Relaxed structures: CaCuPtO4

In CaCuPtO4, one Cu atom in 4 was replaced by Fe, Ag or Sb. All runs used one cell of 28 atoms, in which the atoms and the lattice relaxed.

Ag substituting for Cu in CaCuPtO4 (Imma), 1 in 4, spin-polarized, relaxed in r2SCAN (VASP):
{"group": "P2/m", "cell": {"a": 6.055, "b": 6.258, "c": 9.677, "beta": 90.86}, "sites": [["Ag", "1d", 0.5, 0, 0], ["Ca", "2m", 0.2578, 0, 0.5918], ["Ca", "2n", 0.2491, 0.5, 0.9033], ["Cu", "1a", 0, 0, 0], ["Cu", "1f", 0, 0.5, 0.5], ["Cu", "1h", 0.5, 0.5, 0.5], ["O", "2m", 0.0299, 0, 0.2735], ["O", "2m", 0.4513, 0, 0.2668], ["O", "2n", 0.0252, 0.5, 0.2505], ["O", "2n", 0.4521, 0.5, 0.2333], ["O", "4o", 0.2202, 0.2176, 0.0478], ["O", "4o", 0.2525, 0.2953, 0.4634], ["Pt", "4o", 0.2394, 0.2512, 0.2554]]}

Ag substituting for Cu in CaCuPtO4 (Imma), 1 in 4, spin-polarized, relaxed in PBEsol (VASP):
{"group": "P2/m", "cell": {"a": 6.093, "b": 6.261, "c": 9.509, "beta": 91.19}, "sites": [["Ag", "1d", 0.5, 0, 0], ["Ca", "2m", 0.2584, 0, 0.5887], ["Ca", "2n", 0.2494, 0.5, 0.9078], ["Cu", "1a", 0, 0, 0], ["Cu", "1f", 0, 0.5, 0.5], ["Cu", "1h", 0.5, 0.5, 0.5], ["O", "2m", 0.0367, 0, 0.287], ["O", "2m", 0.4474, 0, 0.2715], ["O", "2n", 0.0272, 0.5, 0.247], ["O", "2n", 0.4443, 0.5, 0.2222], ["O", "4o", 0.2135, 0.2137, 0.0475], ["O", "4o", 0.2554, 0.3009, 0.4656], ["Pt", "4o", 0.2384, 0.2514, 0.256]]}

Sb substituting for Cu in CaCuPtO4 (Imma), 1 in 4, spin-polarized, relaxed in PBEsol (VASP):
{"group": "P2/m", "cell": {"a": 6.052, "b": 6.209, "c": 9.798, "beta": 91.37}, "sites": [["Ca", "2m", 0.2774, 0, 0.8939], ["Ca", "2n", 0.2408, 0.5, 0.5951], ["Cu", "1c", 0, 0, 0.5], ["Cu", "1e", 0.5, 0.5, 0], ["Cu", "1g", 0.5, 0, 0.5], ["O", "2m", 0.0343, 0, 0.2309], ["O", "2m", 0.4609, 0, 0.2654], ["O", "2n", 0.0273, 0.5, 0.2421], ["O", "2n", 0.457, 0.5, 0.277], ["O", "4o", 0.228, 0.2159, 0.4579], ["O", "4o", 0.282, 0.2684, 0.0472], ["Pt", "4o", 0.248, 0.2473, 0.2545], ["Sb", "1b", 0, 0.5, 0]]}
